Relaxed structures: Sc6GeSe2S3

Films of Sc6GeSe2S3 with (010) faces were cut to different thicknesses. Each has the bulk's composition, and bare surfaces. Indices refer to the conventional cell of the ordered crystal (C2/m). On the hexagonal axes of the simpler crystal in which Ge and Se aren't told apart, (010) is of the type {11-20}. The in-plane lattice was held at the bulk's, and all atoms relaxed.

The (010) surface of Sc6GeSe2S3 (C2/m), 5.6 Å film, relaxed in r2SCAN:
12
Lattice="6.5536 -0.0126 0 -2.1695 6.1785 0 0 0 16.7929" pbc="T T F"
Se 0 0 6.361
S 2.192 3.083 6.523
Sc 4.284 1.512 6.73
Sc 0.101 4.654 6.73
S 3.277 -0.006 8.396
Sc 1.12 1.56 8.396
Ge -1.085 3.089 8.396
Sc 3.264 4.606 8.396
Sc 4.284 1.512 10.063
Sc 0.101 4.654 10.063
S 2.192 3.083 10.27
Se 0 0 10.432

The (010) surface of Sc6GeSe2S3 (C2/m), 5.6 Å film, relaxed in PBEsol:
12
Lattice="6.4865 -0.0047 0 -2.14 6.0962 0 0 0 16.7929" pbc="T T F"
Se 0 0 6.373
S 2.173 3.046 6.535
Sc 4.239 1.497 6.735
Sc 0.108 4.595 6.735
S 3.243 -0.002 8.396
Sc 1.127 1.529 8.396
Ge -1.07 3.048 8.396
Sc 3.219 4.563 8.396
Sc 4.239 1.497 10.058
Sc 0.108 4.595 10.058
S 2.173 3.046 10.258
Se 0 0 10.42

The (010) surface of Sc6GeSe2S3 (C2/m), 11.2 Å film, relaxed in r2SCAN:
24
Lattice="6.5536 -0.0126 0 -2.1695 6.1785 0 0 0 22.3856" pbc="T T F"
Se 0 0 6.307
S 2.192 3.083 6.442
Sc 4.274 1.486 6.715
Sc 0.11 4.68 6.715
Sc 1.128 1.591 8.267
Ge -1.085 3.089 8.347
Sc 3.256 4.575 8.267
S 3.277 -0.006 8.431
Se 0 0 10.239
Sc 4.281 1.534 10.194
S 2.192 3.083 10.236
Sc 0.103 4.632 10.194
S 3.277 -0.006 12.15
Se -1.085 3.089 12.147
Sc 1.188 1.543 12.191
Sc 3.197 4.623 12.191
Ge 0 0 14.039
S 2.192 3.083 13.955
Sc 4.341 1.486 14.118
Sc 0.043 4.68 14.118
Sc 1.195 1.591 15.67
Sc 3.189 4.575 15.67
S 3.277 -0.006 15.943
Se -1.085 3.089 16.079

The (010) surface of Sc6GeSe2S3 (C2/m), 11.2 Å film, relaxed in PBEsol:
24
Lattice="6.4865 -0.0047 0 -2.14 6.0962 0 0 0 22.3856" pbc="T T F"
Se 0 0 6.366
S 2.173 3.046 6.496
Sc 4.241 1.492 6.775
Sc 0.105 4.6 6.775
Sc 1.143 1.559 8.33
Sc 3.203 4.532 8.33
Ge -1.07 3.048 8.42
S 3.243 -0.002 8.457
Sc 4.22 1.502 10.246
S 2.173 3.046 10.239
Sc 0.127 4.589 10.246
Se 0 0 10.256
S 3.243 -0.002 12.146
Sc 1.197 1.541 12.139
Se -1.07 3.048 12.129
Sc 3.15 4.55 12.139
S 2.173 3.046 13.928
Ge 0 0 13.965
Sc 4.273 1.484 14.056
Sc 0.073 4.607 14.056
Sc 1.175 1.552 15.61
Sc 3.171 4.54 15.61
S 3.243 -0.002 15.89
Se -1.07 3.048 16.019

The (010) surface of Sc6GeSe2S3 (C2/m), 16.8 Å film, relaxed in r2SCAN:
36
Lattice="6.5536 -0.0126 0 -2.1695 6.1785 0 0 0 27.9782" pbc="T T F"
Se 0 0 6.27
S 2.192 3.083 6.408
Sc 4.28 1.492 6.679
Sc 0.104 4.674 6.679
Sc 1.127 1.589 8.23
Sc 3.257 4.577 8.23
Ge -1.085 3.089 8.312
S 3.277 -0.006 8.38
Se 0 0 10.199
Sc 4.273 1.531 10.152
S 2.192 3.083 10.219
Sc 0.112 4.635 10.152
S 3.277 -0.006 12.078
Se -1.085 3.089 12.098
Sc 1.177 1.521 12.162
Sc 3.207 4.645 12.162
Ge 0 0 13.989
Sc 4.332 1.431 13.989
S 2.192 3.083 13.989
Sc 0.052 4.735 13.989
Sc 1.177 1.521 15.816
Sc 3.207 4.645 15.816
S 3.277 -0.006 15.9
Se -1.085 3.089 15.88
Se 0 0 17.779
Sc 4.273 1.531 17.827
S 2.192 3.083 17.759
Sc 0.112 4.635 17.827
S 3.277 -0.006 19.599
Sc 1.127 1.589 19.749
Ge -1.085 3.089 19.666
Sc 3.257 4.577 19.749
Sc 4.28 1.492 21.299
Sc 0.104 4.674 21.299
S 2.192 3.083 21.57
Se 0 0 21.709

The (010) surface of Sc6GeSe2S3 (C2/m), 16.8 Å film, relaxed in PBEsol:
36
Lattice="6.4865 -0.0047 0 -2.14 6.0962 0 0 0 27.9782" pbc="T T F"
Se 0 0 6.368
S 2.173 3.046 6.498
Sc 4.243 1.492 6.772
Sc 0.103 4.6 6.772
Sc 1.142 1.56 8.328
Sc 3.205 4.532 8.328
S 3.243 -0.002 8.446
Ge -1.07 3.048 8.416
Sc 4.216 1.503 10.229
Sc 0.13 4.589 10.229
Se 0 0 10.256
S 2.173 3.046 10.266
S 3.243 -0.002 12.114
Se -1.07 3.048 12.124
Sc 1.179 1.517 12.168
Sc 3.167 4.574 12.168
Ge 0 0 13.989
Sc 4.27 1.432 13.989
S 2.173 3.046 13.989
Sc 0.077 4.66 13.989
Sc 1.179 1.517 15.81
Sc 3.167 4.574 15.81
S 3.243 -0.002 15.864
Se -1.07 3.048 15.854
Se 0 0 17.723
Sc 4.216 1.503 17.749
S 2.173 3.046 17.712
Sc 0.13 4.589 17.749
S 3.243 -0.002 19.532
Ge -1.07 3.048 19.562
Sc 1.142 1.56 19.65
Sc 3.205 4.532 19.65
Sc 4.243 1.492 21.206
Sc 0.103 4.6 21.206
S 2.173 3.046 21.481
Se 0 0 21.61
